Relaxed structures: YTaO4

In YTaO4, one O atom in 16 (next to 3 O, 2 Ta and 2 Y) was replaced by H or N. All runs used one cell of 24 atoms, in which the atoms and the lattice relaxed.

N substituting for O (next to 3 O, 2 Ta and 2 Y) in YTaO4 (P21), 1 in 16, spin-polarized, relaxed in PBEsol (Quantum ESPRESSO):
24
Lattice="4.3141 -0.0053 5.4077 -5.1257 5.2118 -0.0743 -5.1031 -5.1893 -0.0823" pbc="T T T"
Ta -6.607 -2.254 0.11
Ta -6.591 2.883 0.12
O -4.973 -3.566 0.255
O -4.955 1.627 0.288
O -8.159 -1.125 0.963
O -3.002 -1.131 1.07
O -7.733 1.362 1.119
O -2.562 1.33 1.253
O -6.081 -1.963 2.01
O -0.943 -1.985 2.075
Y -4.1 -2.637 2.375
Y -4.089 2.495 2.424
Y -6.977 -0.086 2.742
Y -1.777 -0.098 2.853
O -4.97 0.617 3.155
O 0.233 0.645 3.247
O -3.347 -1.262 4.016
O 1.77 -1.316 4.133
O -2.88 1.43 4.195
N -2.859 -3.783 4.262
O -0.962 -0.972 4.936
Ta -4.471 0.302 5.035
O -0.976 4.226 4.968
Ta 0.7 0.299 5.172
